Relaxed structures: MgLaZnIn2

In MgLaZnIn2, one In atom in 10 was replaced by Si or Ag. All runs used one cell of 25 atoms, in which the atoms and the lattice relaxed.

MgLaZnIn2 (I-4m2), relaxed in PBEsol:
{"group": "I-4m2", "cell": {"a": 4.473, "c": 11.994}, "sites": [["In", "4e", 0, 0, 0.3856], ["La", "2a", 0, 0, 0], ["Mg", "2c", 0, 0.5, 0.25], ["Zn", "2d", 0, 0.5, 0.75]]}

MgLaZnIn2 (I-4m2), relaxed in r2SCAN+D4:
{"group": "I-4m2", "cell": {"a": 4.511, "c": 12.035}, "sites": [["In", "4e", 0, 0, 0.385], ["La", "2a", 0, 0, 0], ["Mg", "2c", 0, 0.5, 0.25], ["Zn", "2d", 0, 0.5, 0.75]]}

MgLaZnIn2 (I-4m2), relaxed in HSE06:
{"group": "I-4m2", "cell": {"a": 4.53, "c": 12.149}, "sites": [["In", "4e", 0, 0, 0.386], ["La", "2a", 0, 0, 0], ["Mg", "2c", 0, 0.5, 0.25], ["Zn", "2d", 0, 0.5, 0.75]]}

MgLaZnIn2 (I-4m2), relaxed in HSE12s:
{"group": "I-4m2", "cell": {"a": 4.54, "c": 12.174}, "sites": [["In", "4e", 0, 0, 0.3861], ["La", "2a", 0, 0, 0], ["Mg", "2c", 0, 0.5, 0.25], ["Zn", "2d", 0, 0.5, 0.75]]}

Si substituting for In in MgLaZnIn2 (I-4m2), 1 in 10, relaxed in r2SCAN:
25
Lattice="-6.7511 -2.2578 -5.966 -2.2502 6.7731 -5.966 6.7511 2.2578 -5.966" pbc="T T T"
Zn -2.245 4.49 -14.954
Mg 0.13 6.755 -14.844
In -2.239 6.75 -13.336
La -4.501 4.515 -11.994
La 0.053 4.536 -11.972
La 4.448 9.01 -11.972
In -6.713 2.274 -10.551
In -2.288 6.756 -10.551
In 2.25 6.773 -10.618
In 2.274 2.225 -10.522
In -2.274 2.29 -10.522
Mg -2.253 -0.013 -8.977
Mg 2.253 4.529 -8.977
Zn -0.005 6.799 -8.988
Zn 0 2.258 -8.939
Mg -2.38 4.533 -8.879
Zn -4.5 2.373 -8.817
In -0.011 4.539 -7.37
In -4.496 0.003 -7.335
Si -4.501 4.515 -7.267
In 4.497 4.513 -7.335
La 2.27 2.194 -6.052
La -2.27 2.321 -6.052
Mg 0 2.258 -2.994
Zn -2.251 -0.116 -2.851

Si substituting for In in MgLaZnIn2 (I-4m2), 1 in 10, relaxed in PBEsol:
25
Lattice="-6.6633 -2.2324 -5.9298 -2.2213 6.6978 -5.9298 6.6633 2.2324 -5.9298" pbc="T T T"
Zn -2.212 4.442 -14.861
Mg 0.127 6.678 -14.753
In -2.216 6.677 -13.252
La -4.442 4.465 -11.93
La 0.054 4.493 -11.907
In 2.249 2.197 -10.464
In -6.618 2.251 -10.496
In -2.249 2.268 -10.464
In -2.267 6.68 -10.496
In 2.221 6.698 -10.549
Mg -2.232 -0.009 -8.924
Zn 0 2.233 -8.886
Mg 2.232 4.474 -8.924
Zn -0.01 6.721 -8.932
Zn -4.442 2.347 -8.751
Mg -2.349 4.485 -8.823
In -4.445 -0.001 -7.282
In -0.006 4.486 -7.322
In 4.444 4.466 -7.282
Si -4.442 4.465 -7.204
La 2.246 2.165 -6.024
La -2.246 2.3 -6.024
La -2.276 6.67 -5.977
Mg 0 2.233 -2.985
Zn -2.221 -0.114 -2.821

Si substituting for In in MgLaZnIn2 (I-4m2), 1 in 10, relaxed in HSE06:
25
Lattice="-6.7535 -2.261 -5.9972 -2.2511 6.7831 -5.9972 6.7535 2.261 -5.9972" pbc="T T T"
Zn -2.245 4.5 -15.03
Mg 0.128 6.766 -14.914
In -2.245 6.762 -13.393
La -4.502 4.522 -12.062
La 0.059 4.547 -12.044
In 2.251 6.783 -10.682
In 2.277 2.225 -10.588
In -6.711 2.282 -10.614
In -2.277 2.297 -10.588
In -2.293 6.762 -10.614
Mg -2.255 -0.011 -9.027
Zn 0 2.261 -8.984
Mg 2.255 4.533 -9.027
Zn -0.007 6.805 -9.033
Zn -4.5 2.366 -8.863
Mg -2.379 4.539 -8.917
In -4.499 -0.002 -7.364
In -0.006 4.543 -7.396
In 4.499 4.524 -7.364
Si -4.502 4.522 -7.291
La 2.275 2.192 -6.088
La -2.275 2.33 -6.088
La -2.31 6.758 -6.047
Mg 0 2.261 -3.013
Zn -2.253 -0.105 -2.866

Si substituting for In in MgLaZnIn2 (I-4m2), 1 in 10, relaxed in HSE12s:
25
Lattice="-6.7681 -2.2653 -6.0103 -2.256 6.796 -6.0103 6.7681 2.2653 -6.0103" pbc="T T T"
Zn -2.251 4.51 -15.063
Mg 0.13 6.78 -14.945
In -2.25 6.775 -13.42
La -4.512 4.531 -12.086
La 0.059 4.555 -12.071
In 2.256 6.796 -10.709
In 2.282 2.229 -10.613
In -6.727 2.287 -10.638
In -2.282 2.302 -10.613
In -2.297 6.774 -10.638
Zn -0.006 6.817 -9.052
Mg -2.259 -0.012 -9.046
Zn 0 2.265 -9.004
Mg 2.259 4.542 -9.046
Zn -4.51 2.369 -8.885
Mg -2.386 4.547 -8.934
In -4.508 -0.002 -7.379
In 4.508 4.533 -7.379
In -0.006 4.551 -7.41
Si -4.512 4.531 -7.306
La 2.28 2.197 -6.1
La -2.28 2.334 -6.1
La -2.315 6.772 -6.061
Mg 0 2.265 -3.02
Zn -2.258 -0.104 -2.874

Ag substituting for In in MgLaZnIn2 (I-4m2), 1 in 10, relaxed in r2SCAN:
25
Lattice="-6.7732 -2.2683 -5.9904 -2.2576 6.8043 -5.9904 6.7732 2.2683 -5.9904" pbc="T T T"
Zn -2.276 4.517 -15.008
Mg 0.165 6.786 -14.941
In -2.187 6.794 -13.404
La -4.515 4.536 -11.999
La -0.008 0.009 -11.932
La 0.008 4.527 -11.932
In 2.258 6.804 -10.681
In -6.754 2.273 -10.617
In -2.279 2.278 -10.578
In 2.279 2.258 -10.578
Mg -2.247 -0.034 -8.994
Zn 0 2.268 -9.004
Mg -2.422 4.555 -8.951
Mg 2.248 4.57 -8.994
Zn 0.019 6.824 -9.018
Zn -4.523 2.334 -8.924
In -4.518 0.014 -7.371
Ag -4.515 4.536 -7.358
In -0.07 4.546 -7.413
In 4.518 4.522 -7.371
La -2.261 2.271 -5.994
La 2.261 2.266 -5.994
In -0.02 -0.005 -4.627
Mg 0 2.268 -3.016
Zn -2.25 -0.066 -2.934

Ag substituting for In in MgLaZnIn2 (I-4m2), 1 in 10, relaxed in PBEsol:
25
Lattice="-6.6849 -2.2386 -5.9615 -2.2293 6.7187 -5.9615 6.6849 2.2386 -5.9615" pbc="T T T"
Zn -2.241 4.463 -14.938
Mg 0.156 6.697 -14.867
In -2.167 6.709 -13.332
La -0.011 0.008 -11.878
La -4.457 4.48 -11.941
La 0.01 4.471 -11.878
In -6.662 2.246 -10.578
In 2.228 6.718 -10.636
In 2.253 2.227 -10.533
In -2.253 2.252 -10.533
Mg -2.226 -0.031 -8.951
Zn 0 2.239 -8.961
Mg 2.226 4.51 -8.951
Zn 0.012 6.734 -8.976
Zn -4.465 2.299 -8.871
Mg -2.386 4.501 -8.905
In -0.063 4.489 -7.371
In -4.465 0.005 -7.323
Ag -4.457 4.48 -7.313
In 4.464 4.474 -7.323
La -2.234 2.243 -5.972
La 2.233 2.236 -5.972
In -0.024 -0.006 -4.617
Mg 0 2.239 -3.006
Zn -2.22 -0.059 -2.909

Ag substituting for In in MgLaZnIn2 (I-4m2), 1 in 10, relaxed in HSE06:
25
Lattice="-6.7855 -2.2689 -6.0306 -2.2627 6.8093 -6.0306 6.7855 2.2689 -6.0306" pbc="T T T"
Zn -2.284 4.523 -15.11
Mg 0.147 6.794 -15.044
In -2.195 6.8 -13.476
La -4.524 4.54 -12.059
La -0.004 0.012 -12.005
La 0.003 4.527 -12.005
In 2.261 6.809 -10.775
In -6.768 2.275 -10.698
In -2.28 2.278 -10.665
In 2.28 2.261 -10.665
Mg -2.25 -0.036 -9.056
Zn 0 2.27 -9.066
Mg 2.25 4.576 -9.056
Zn 0.02 6.826 -9.079
Zn -4.53 2.326 -9.002
Mg -2.41 4.555 -9.014
In -4.525 0.017 -7.41
Ag -4.524 4.54 -7.415
In -0.068 4.549 -7.446
In 4.525 4.523 -7.41
La -2.26 2.268 -6.016
La 2.259 2.272 -6.016
In -0.018 -0.004 -4.667
Zn -2.256 -0.055 -2.972
Mg 0 2.27 -3.034

Ag substituting for In in MgLaZnIn2 (I-4m2), 1 in 10, relaxed in HSE12s:
25
Lattice="-6.8028 -2.2737 -6.0422 -2.2684 6.8236 -6.0422 6.8028 2.2737 -6.0422" pbc="T T T"
Zn -2.29 4.532 -15.138
Mg 0.144 6.809 -15.073
In -2.202 6.814 -13.499
La -4.536 4.549 -12.081
La -0.002 0.014 -12.028
La 0.002 4.535 -12.028
In 2.267 6.823 -10.8
In -6.787 2.28 -10.719
In -2.285 2.283 -10.687
In 2.285 2.266 -10.687
Mg -2.256 -0.037 -9.073
Zn 0 2.274 -9.082
Mg 2.255 4.586 -9.073
Zn 0.021 6.841 -9.096
Zn -4.541 2.327 -9.025
Mg -2.413 4.564 -9.031
In -0.067 4.559 -7.457
In -4.535 0.019 -7.423
Ag -4.536 4.549 -7.433
In 4.535 4.53 -7.423
La -2.263 2.271 -6.024
La 2.263 2.278 -6.024
In -0.017 -0.005 -4.677
Zn -2.262 -0.052 -2.983
Mg 0 2.274 -3.038
